Computed properties of Sc6SnGeN (F-43m)

This crystal was derived from Sc6Sn2N (Fm-3m) by replacing 50% of the Sn by Ge in an ordered pattern.

Structure relaxed by r2SCAN in the program VASP. Also run on that structure: the hybrid HSE06 (VASP). Relaxed separately: PBEsol (Quantum ESPRESSO) and the machine-learned potential PET-MAD-S 1.6.

Computing times, on virtual CPUs of a shared AMD EPYC server
Method | k-points | One run
r2SCAN (VASP) | 6×6×6 | not given
r2SCAN (GPAW) | 6×6×6 | 11 min on 8 CPUs
PBEsol (Quantum ESPRESSO) | 6×6×6 | not given
SCAN (VASP) | 6×6×6 | not given
HSE06 (VASP) | 6×6×6 | not given
PET-MAD-S 1.6 | n/a | under 1 s on 1 CPU
One run is the wall time to compute the 9-atom cell from scratch, at fixed geometry with those k-points, plus any analysis of its bands, orbitals and charges, which differs between methods. HSE06 (VASP) takes its exact exchange from every second k-point along each axis.

HSE06 tends to make a metal's bands too wide and its moments too large, so a GGA is often nearer to measurement. The density of states is a broadened average over interpolated bands, and can be 20% or more from the value at the Fermi level itself. The k-mesh alone can make changes of about 3% in the density of states, so its trend here is hardly resolved.

The crystal is cubic (F-43m). Its primitive cell in fractional coordinates:
a, b, c = 6.268, 6.268, 6.268 Å; α, β, γ = 60°, 60°, 60°
N 0 0 0
Sc 0.7537 0.2463 0.2463
Sc 0.2463 0.7537 0.7537
Sc 0.2463 0.7537 0.2463
Sc 0.7537 0.2463 0.7537
Sc 0.2463 0.2463 0.7537
Sc 0.7537 0.7537 0.2463
Ge 0.25 0.25 0.25
Sn 0.75 0.75 0.75

Method | Formation energy (eV/atom) | Volume per atom (Å³) | Bulk modulus (GPa) | Density of states within 0.4 eV of E_F (states/eV per atom)
r2SCAN | −0.894 | 19.35 | n/a | 1.01
HSE06 | n/a | n/a | n/a | 0.78
PBEsol | −0.907 | 18.71 | n/a | 1.02
PET-MAD-S 1.6 | −0.894 | 19.17 | 83 | n/a

It has no band gap in r2SCAN, and the states at the Fermi level are mainly Sc d. It has none in HSE06 either.

At 0 K, PET-MAD-S 1.6 finds no imaginary vibration in a supercell of 72 atoms. Its r2SCAN energy of mixing from Sc6Sn2N and Sc6Ge2N in the Fm-3m structure is +10 meV/atom.